Gd3NdCu2Si6 (P6/mmm)

The starting structure is that of Nd2RhSi3 (P63/mmc), with the Nd on one of its sites replaced by Gd, and Rh replaced by Cu.

VASP relaxed the atoms and the lattice in PBE+U, with PBE PAW potentials (Si, Cu, Nd_3, Gd), a 520 eV cutoff, Gaussian smearing of 0.1 eV, U = 6 eV on Gd f and 4×4×3 k-points along the computed cell's own vectors. The spins are collinear and spin–orbit coupling is left out, so no moment has an orbital part. An atom's moment is the part within a sphere round it, so the atoms' moments needn't add up to the cell's. In a test, a search of spin orders like the one below ended with antiparallel spins for three in four known antiferromagnets, and with parallel ones for seven in eight ferromagnets.

Computing times, on virtual CPUs of a shared server
Method | k-points | Work | Runs | Total CPU time
PBE+U (VASP) | 4×4×3 | 1 cell of 24 atoms, relaxed | 4 | 15 h
A total includes any relaxation, mostly from another method's geometry, and further runs for band edges, spin states, other properties or references, whose cells and meshes can differ.

The 4f electrons of Nd are frozen in the core, as in Nd³⁺, so no computed moment includes theirs. By Hund's rules the free ion has 3.27 μB, from spin and orbit together, and a crystal's field can lower that. The PBE+U formation energy is against the pure elements, each relaxed by the same method, and has no fitted corrections. In a test on known compounds, such values lay typically 0.05 eV per atom from measured enthalpies, and over 0.18 in one case of ten. It doesn't show whether the crystal is stable against other compounds.

The crystal is hexagonal, P6/mmm (No. 191), with a = 8.047 Å, c = 4.189 Å. These and the sites are of the conventional cell, and the computed one has 24 atoms.

Element | Site | Position | Spin moment in PBE+U, without the 4f electrons of Nd (μB)
Si | 6l | 0.1697, 0.3393, 0 | −0.02
Cu | 2c | 1/3, 2/3, 0 | 0.01
Nd | 1b | 0, 0, 1/2 | 0.00
Gd | 3g | 0, 1/2, 1/2 | 6.93

Property | Method and value
Net spin moment of the 24-atom cell, without the 4f electrons of Nd | PBE+U gives 43.40 μB
Formation energy | PBE+U gives −0.711 eV/atom
Volume | PBE+U gives 19.57 Å³ per atom

In PBE+U the state given has parallel spins, and no gap or one of under 0.1 eV. Its spins started with sizes of 7 μB on Gd. The crystal was first relaxed from a start with parallel spins, and two other patterns of signs were then tried at that geometry. The first state is the one given. The nearest other had antiparallel spins that cancel, and lay 1 meV per atom of Gd above it. So small a difference leaves the true order open. The relaxation kept the symmetry of the atoms and their starting spins. Any distortions of under 0.02 Å were then averaged out. The crystal started in the space group P63/mmc and ended in P6/mmm.